Crystal record: GeIn2Sb2Te7 (P3m1)

GeIn2Sb2Te7 was built from GeBi2Sb2Te7 (P3m1; itself made from GeSb4Te7 by substitution) by replacing Bi by In.

We optimised the atoms and lattice with plane-wave rVV10 in our DFT code, keeping the symmetry. For comparison we relaxed it with r2SCAN+rVV10+SOC (our DFT code) and LDA (VASP).

Computing times, on virtual CPUs of a shared Intel Xeon (Granite Rapids) server
Method | k-points | One run
rVV10 (our DFT code) | 6×6×1 | 1.7 min on 1 CPU
LDA (VASP) | 6×6×1 | not given
r2SCAN+rVV10+SOC (our DFT code) | 6×6×1 | 92 s on 12 CPUs
One run is the wall time to compute the 12-atom cell from scratch, at fixed geometry with those k-points, plus any analysis of its bands, orbitals and charges, which differs between methods.

The geometry comes from the rVV10 functional, which tends to make lattice constants too large, by up to about 3%.

The crystal is trigonal (P3m1). Its primitive cell in POSCAR format:
GeIn2Sb2Te7
1.0
4.3743 0 0
-2.1872 3.7883 0
0 0 23.4106
Ge Sb Te In
1 2 7 2
Direct
0 0 0.5006
0.6667 0.3333 0.9156
0.3333 0.6667 0.3407
0.3333 0.6667 0.8429
0.6667 0.3333 0.1523
0 0 0.7251
0.6667 0.3333 0.4301
0.3333 0.6667 0.5755
0 0 0.004
0 0 0.2678
0.3333 0.6667 0.0857
0.6667 0.3333 0.6596

In has 6 Te at 2.96 to 3.20 Å; Ge has 6 Te at 3.02 to 3.07 Å; Sb has 6 Te at 3.05 to 3.28 Å.

Method | Formation energy (eV/atom) | Volume per atom (Å³) | Highest TO phonon at Γ (cm⁻¹)
rVV10 | −0.164 | 32.33 | 156
r2SCAN+rVV10+SOC | −0.212 | 30.98 | n/a
LDA | −0.170 | 29.05 | n/a

It has no band gap in rVV10.

At 0 K, rVV10 finds it unstable, with imaginary vibration at the zone centre (down to 33i cm⁻¹).